Computed properties of CeCoSiH (P4/nmm)

CeCoSiH was built from CeCoGeH (P4/nmm) by replacing Ge by Si.

We optimised the atoms and lattice with plane-wave r2SCAN in VASP, keeping the symmetry. We then ran SCAN (GPAW) on the result. For comparison we relaxed it with PBEsol (GPAW) and the machine-learned potential MACE-MPA-0.

Computing times, on virtual CPUs of a shared Intel Xeon server
Method | k-points | One run
r2SCAN (VASP) | 9×9×5 | not given
r2SCAN (GPAW) | 9×9×5 | 3.8 min on 8 CPUs
PBEsol (GPAW) | 9×9×5 | 2.2 min on 4 CPUs
SCAN (GPAW) | 9×9×5 | 13 min on 2 CPUs
MACE-MPA-0 | n/a | under 1 s on 1 CPU
One run is the wall time to compute the 8-atom cell from scratch, at fixed geometry with those k-points, plus any analysis of its bands, orbitals and charges, which differs between methods.

The properties listed below are for a state with no moment on Co. The density of states is a broadened average over interpolated bands, and can be 20% or more from the value at the Fermi level itself.

Property | Method and value
Formation energy (eV/atom) | r2SCAN gives −0.695, PBEsol gives −0.730, MACE-MPA-0 gives −0.740
Volume per atom (Å³) | r2SCAN gives 14.21, PBEsol gives 13.78, MACE-MPA-0 gives 14.23
Bulk modulus (GPa) | MACE-MPA-0 gives 95
Density of states within 0.4 eV of E_F (states/eV per atom) | SCAN gives 2.40

It has no band gap in r2SCAN. The hybrid HSE06 in the program VASP has no result, as it failed a test of convergence.

The measured lattice constant a is 3.955 Å (quoted by Pöttgen et al., 2008), while r2SCAN gives 3.880 Å. The measured lattice constant c is 7.861 Å (quoted by Pöttgen et al., 2008), while r2SCAN gives 7.552 Å. The measured volume per atom is 15.37 Å³ (quoted by Pöttgen et al., 2008), while r2SCAN gives 14.21 Å³.

At 0 K, MACE-MPA-0 finds no imaginary vibration in a supercell of 32 atoms.

{"space_group": "P4/nmm (No. 129, origin choice 1)", "abc_angstrom": [3.88, 3.88, 7.552], "angles": [90, 90, 90], "sites": [["H", "2b", 0, 0, 0.5], ["Co", "2a", 0, 0, 0], ["Si", "2c", 0, 0.5, 0.155], ["Ce", "2c", 0.5, 0, 0.3223]]}